Relaxed structures: Mn4Co5

In Mn4Co5, every Co atom was replaced by Ni, Pd or Pt. Each began in the structure of Mn4Co5, and the atoms and the lattice relaxed within its symmetry.

Mn4Co5 (I4/mmm), spin-polarized, relaxed in PBEsol:
{"group": "I4/mmm", "cell": {"a": 8.4, "c": 2.792}, "sites": [["Co", "2a", 0, 0, 0], ["Co", "8i", 0, 0.3322, 0], ["Mn", "8h", 0.1657, 0.1657, 0.5]]}

Mn4Ni5 (I4/mmm), not the ground state, relaxed in PBEsol (doubtful):
{"group": "I4/mmm", "cell": {"a": 7.395, "c": 3.39}, "sites": [["Mn", "8h", 0.1742, 0.1742, 0.5], ["Ni", "2a", 0, 0, 0], ["Ni", "8i", 0, 0.3297, 0]]}

Mn4Ni5 (I4/mmm), not the ground state, relaxed in r2SCAN (doubtful):
{"group": "I4/mmm", "cell": {"a": 7.395, "c": 3.413}, "sites": [["Mn", "8h", 0.1743, 0.1743, 0.5], ["Ni", "2a", 0, 0, 0], ["Ni", "8i", 0, 0.3299, 0]]}

Mn4Pd5 (I4/mmm), spin-polarized, not the ground state, relaxed in r2SCAN:
{"group": "I4/mmm", "cell": {"a": 8.571, "c": 3.687}, "sites": [["Mn", "8h", 0.1645, 0.1645, 0.5], ["Pd", "2a", 0, 0, 0], ["Pd", "8i", 0, 0.3281, 0]]}

Mn4Pd5 (I4/mmm), held on the lattice of Mn4Co5, relaxed in PBEsol:
{"group": "I4/mmm", "cell": {"a": 8.4, "c": 2.792}, "sites": [["Mn", "8h", 0.1871, 0.1871, 0.5], ["Pd", "2a", 0, 0, 0], ["Pd", "8i", 0, 0.3191, 0]]}

Mn4Pd5 (I4/mmm), held on the lattice of Mn4Co5, relaxed in r2SCAN:
{"group": "I4/mmm", "cell": {"a": 8.722, "c": 2.876}, "sites": [["Mn", "8h", 0.1914, 0.1914, 0.5], ["Pd", "2a", 0, 0, 0], ["Pd", "8i", 0, 0.3177, 0]]}
